Crystal record: Y2CuSn (P4/mmm)

Y2CuSn was derived from Y2AgSn (P4/mmm) by replacing Ag by Cu.

Method
Our DFT code relaxed the cell in r2SCAN, with our DFT code's soft PAW datasets, plane waves to 500 eV, Gaussian smearing of 0.1 eV. A copy was also relaxed with the hybrid HSE06 (our DFT code).

Computing times, on virtual CPUs of a shared Intel Xeon server
Method | k-points | One run
r2SCAN (our DFT code) | 8×8×10 | 86 s on 1 CPU
r2SCAN (VASP) | 8×8×10 | not given
revTPSS (VASP) | 8×8×10 | not given
HSE06 (our DFT code) | 7×7×8 | 57 s on 4 CPUs
One run is the wall time to compute the 4-atom cell from scratch, at fixed geometry with those k-points, plus any analysis of its bands, orbitals and charges, which differs between methods.

A machine-learned potential finds that this structure, once disturbed, distorts and gains at least 35 meV per atom. The plasma energy is the unscreened one, from the bands' slopes on the Fermi surface, which was sampled on a fine grid of its own, and not on the k-mesh. It is not the plasmon's energy, which is shifted by transitions between bands. Among metals that have been measured, Drude fits to optical data mostly come within 10% of such values for simple and noble metals. They are up to about 40% lower for transition metals and their compounds, and lower still for strongly correlated ones. The mean over directions is a root mean square. The product ρλ of resistivity and mean free path follows from the Fermi surface alone, which was sampled on a fine grid of its own, and not on the k-mesh. It assumes one mean free path λ for all electrons, and gives neither ρ nor λ by itself. The smaller it is, the less resistivity a thin film's or wire's surfaces add. As a guide to real films it is rough: among metals that have been measured, fits to resistivity against thickness match it for some, and are larger for most, at times tenfold. The mean over directions is a harmonic one. HSE06 tends to make a metal's bands too wide and its moments too large, so a GGA is often nearer to measurement.

Properties
Property | Method and value
Formation energy (eV/atom) | r2SCAN gives −0.465, HSE06 gives −0.508
Volume per atom (Å³) | r2SCAN gives 24.05, HSE06 gives 24.26
Drude plasma energy (mean over directions), in eV | r2SCAN gives 3.61
Resistivity times mean free path, ρλ (mean over directions), in 10⁻¹⁶ Ω m² | r2SCAN gives 15.5

It has no band gap in r2SCAN, and the states at the Fermi level are mainly Y d. It has none in HSE06 either. GAM in the program VASP disagrees on the formation energy, giving −0.327 eV/atom.

Stability
At 0 K, r2SCAN finds no imaginary vibration at the zone centre, though the machine-learned potential PET-OMAD-S finds it unstable, with imaginary vibration in a supercell of 64 atoms (down to 44i cm⁻¹).

Structure
{"space_group": "P4/mmm (No. 123)", "abc_angstrom": [4.953, 4.953, 3.921], "angles": [90, 90, 90], "sites": [["Y", "2e", 0, 0.5, 0.5], ["Cu", "1a", 0, 0, 0], ["Sn", "1c", 0.5, 0.5, 0]]}